Relaxed structures: NbRuCu4

In NbRuCu4, every Ru atom was replaced by Co or Ag. Each began in the structure of NbRuCu4, and the atoms and the lattice relaxed within its symmetry.

NbRuCu4 (F-43m), relaxed in MS-B86bl (VASP):
{"group": "F-43m", "cell": {"a": 6.702}, "sites": [["Cu", "16e", 0.1247, 0.1247, 0.6247], ["Nb", "4a", 0, 0, 0], ["Ru", "4c", 0.25, 0.25, 0.25]]}

NbCoCu4 (F-43m), relaxed in LDA (VASP):
{"group": "F-43m", "cell": {"a": 6.565}, "sites": [["Co", "4c", 0.25, 0.25, 0.25], ["Cu", "16e", 0.1244, 0.1244, 0.6244], ["Nb", "4a", 0, 0, 0]]}

NbCoCu4 (F-43m), relaxed in MS-B86bl (VASP):
{"group": "F-43m", "cell": {"a": 6.645}, "sites": [["Co", "4c", 0.25, 0.25, 0.25], ["Cu", "16e", 0.1244, 0.1244, 0.6244], ["Nb", "4a", 0, 0, 0]]}

NbAgCu4 (F-43m), relaxed in MS-B86bl (VASP):
{"group": "F-43m", "cell": {"a": 6.82}, "sites": [["Ag", "4c", 0.25, 0.25, 0.25], ["Cu", "16e", 0.125, 0.125, 0.625], ["Nb", "4a", 0, 0, 0]]}

NbAgCu4 (F-43m), held on the lattice of NbRuCu4, relaxed in r2SCAN (our DFT code):
{"group": "F-43m", "cell": {"a": 6.714}, "sites": [["Ag", "4c", 0.25, 0.25, 0.25], ["Cu", "16e", 0.1249, 0.1249, 0.6249], ["Nb", "4a", 0, 0, 0]]}

NbAgCu4 (F-43m), held on the lattice of NbRuCu4, relaxed in PBEsol (our DFT code):
{"group": "F-43m", "cell": {"a": 6.684}, "sites": [["Ag", "4c", 0.25, 0.25, 0.25], ["Cu", "16e", 0.1249, 0.1249, 0.6249], ["Nb", "4a", 0, 0, 0]]}

NbAgCu4 (F-43m), held on the lattice of NbRuCu4, relaxed in LDA (VASP):
{"group": "F-43m", "cell": {"a": 6.629}, "sites": [["Ag", "4c", 0.25, 0.25, 0.25], ["Cu", "16e", 0.1249, 0.1249, 0.6249], ["Nb", "4a", 0, 0, 0]]}

NbAgCu4 (F-43m), held on the lattice of NbRuCu4, relaxed in MS-B86bl (VASP):
{"group": "F-43m", "cell": {"a": 6.702}, "sites": [["Ag", "4c", 0.25, 0.25, 0.25], ["Cu", "16e", 0.125, 0.125, 0.625], ["Nb", "4a", 0, 0, 0]]}

NbAgCu4 (F-43m), held on the lattice of NbRuCu4, relaxed in HSE06 (our DFT code):
{"group": "F-43m", "cell": {"a": 6.733}, "sites": [["Ag", "4c", 0.25, 0.25, 0.25], ["Cu", "16e", 0.1249, 0.1249, 0.6249], ["Nb", "4a", 0, 0, 0]]}
